Computed properties of NaHgF2 (R-3m)

NaHgF2 was derived from NaHF2 (R-3m) by replacing H by Hg.

We optimised the atoms and lattice with plane-wave r2SCAN in VASP, keeping the symmetry. We then ran LDA (GPAW) on the result. For comparison we relaxed it with PBEsol (Quantum ESPRESSO) and the machine-learned potential SevenNet-l3i5.

Computing times, on virtual CPUs of a shared Intel Xeon server
Method | k-points | One run
r2SCAN (VASP) | 10×10×10 | not given
r2SCAN (GPAW) | 10×10×10 | 4.6 min on 8 CPUs
PBEsol (Quantum ESPRESSO) | 10×10×10 | not given
LDA (GPAW) | 10×10×10 | 6.3 min on 2 CPUs
r2SCAN+D3(BJ) (GPAW) | 10×10×10 | 16 min on 2 CPUs
SevenNet-l3i5 | n/a | under 1 s on 1 CPU
One run is the wall time to compute the 4-atom cell from scratch, at fixed geometry with those k-points, plus any analysis of its bands, orbitals and charges, which differs between methods.

The cell's proportions changed by 64% as it relaxed. A machine-learned potential finds that this structure, once disturbed, distorts and gains at least 91 meV per atom. The Fermi velocity is from interpolated bands, which at times puts it 10 to 20% too low. The density of states is a broadened average over interpolated bands, and can be 20% or more from the value at the Fermi level itself.

The crystal is trigonal (R-3m). Its primitive cell in POSCAR format:
NaHgF2
1.0
1.6116 2.7914 0
-1.6116 2.7914 0
0 -1.861 7.0141
Hg F Na
1 2 1
Direct
0.5 0.5 0.5
0.6072 0.6072 0.8215
0.3928 0.3928 0.1785
0 0 0

Formation energy (eV/atom): r2SCAN gives −1.939, PBEsol gives −1.743, SevenNet-l3i5 gives −1.816
Volume per atom (Å³): r2SCAN gives 15.78, PBEsol gives 16.03, SevenNet-l3i5 gives 17.11
Density of states at E_F (states/eV per atom): r2SCAN gives 0.21, PBEsol gives 0.26, LDA gives 0.25
Highest phonon at Γ (cm⁻¹): PBEsol gives 400, SevenNet-l3i5 gives 327
Mean Fermi velocity (10⁵ m/s): r2SCAN gives 4.4, PBEsol gives 3.6, LDA gives 3.7

It has no band gap in r2SCAN, and the states at the Fermi level are mainly F p and Hg s.

At 0 K, PBEsol finds almost no stiffness against one strain.